Magnetic moments of Gd2NdRhGa10 (Pmmm)

The starting structure is that of Nd3NiGa10 (Pmmm), with the Nd on one of its sites replaced by Gd, and Ni replaced by Rh.

VASP relaxed the atoms and the lattice in PBE+U, with PBE PAW potentials (Ga_d, Rh_pv, Nd_3, Gd), a 520 eV cutoff, Gaussian smearing of 0.1 eV, U = 6 eV on Gd f and 5×5×2 k-points along the computed cell's own vectors. The spins are collinear and spin–orbit coupling is left out, so no moment has an orbital part. An atom's moment is the part within a sphere round it, so the atoms' moments needn't add up to the cell's. In a test, a search of spin orders like the one below ended with antiparallel spins for three in four known antiferromagnets, and with parallel ones for seven in eight ferromagnets.

Computing times, on virtual CPUs of a shared Intel Xeon server
Method | k-points | Work | Runs | Total CPU time
PBE+U (VASP) | 5×5×2 | 1 cell of 28 atoms, relaxed | 13 | 48 h
A total includes any relaxation, mostly from another method's geometry, and further runs for band edges, spin states, other properties or references, whose cells and meshes can differ.

The 4f electrons of Nd are frozen in the core, as in Nd³⁺, so no computed moment includes theirs. By Hund's rules the free ion has 3.27 μB, from spin and orbit together, and a crystal's field can lower that. The PBE+U formation energy is against the pure elements, each relaxed by the same method, and has no fitted corrections. In a test on known compounds, such values lay typically 0.05 eV per atom from measured enthalpies, and over 0.18 in one case of ten. It doesn't show whether the crystal is stable against other compounds.

The crystal is orthorhombic (Pmmm). Its 28-atom cell in fractional coordinates:
a, b, c = 6.035, 6.035, 15.578 Å; α, β, γ = 90°, 90°, 89.27°
Ga 0.5 0 0.8102
Ga 0.5 0 0.1898
Ga 0.5 0 0.6552
Ga 0.5 0 0.3448
Ga 0.75 0.25 0.5797
Ga 0.75 0.25 0.4203
Ga 0.75 0.25 0.9104
Ga 0.75 0.25 0.0896
Ga 0.75 0.75 0.9118
Ga 0.75 0.75 0.0882
Ga 0 0.5 0.8102
Ga 0 0.5 0.1898
Ga 0 0.5 0.6552
Ga 0 0.5 0.3448
Ga 0.25 0.75 0.5797
Ga 0.25 0.75 0.4203
Ga 0.25 0.75 0.9104
Ga 0.25 0.75 0.0896
Ga 0.25 0.25 0.9118
Ga 0.25 0.25 0.0882
Rh 0 0 0
Rh 0.5 0.5 0
Nd 0.75 0.75 0.5
Nd 0.25 0.25 0.5
Gd 0 0 0.7515
Gd 0 0 0.2485
Gd 0.5 0.5 0.7515
Gd 0.5 0.5 0.2485

Spin moments in μB, without the 4f electrons of Nd, in the same order of atoms:
PBE+U: 0.00 0.00 0.00 0.00 0.00 0.00 0.00 0.00 0.00 0.00 0.00 0.00 0.00 0.00 0.00 0.00 0.00 0.00 0.00 0.00 0.00 0.00 0.00 0.00 6.93 −6.93 −6.93 6.93

Property | Method and value
Net spin moment of the 28-atom cell, without the 4f electrons of Nd | PBE+U gives 0.00 μB
Formation energy | PBE+U gives −0.560 eV/atom
Volume | PBE+U gives 20.26 Å³ per atom

In PBE+U the state given has antiparallel spins that cancel, and no gap or one of under 0.1 eV. Its spins started with sizes of 7 μB on Gd. The cell was doubled to hold this order. The crystal was first relaxed from a start with parallel spins, and two other patterns of signs were then tried at that geometry. The lower lay 5 meV per atom of Gd below the first state, so it was relaxed in its turn and is the one given. The first had parallel spins, with a net moment of 28.34 μB for this cell. So small a difference leaves the true order open. The relaxation kept the symmetry of the atoms and their starting spins. Any distortions of under 0.02 Å were then averaged out.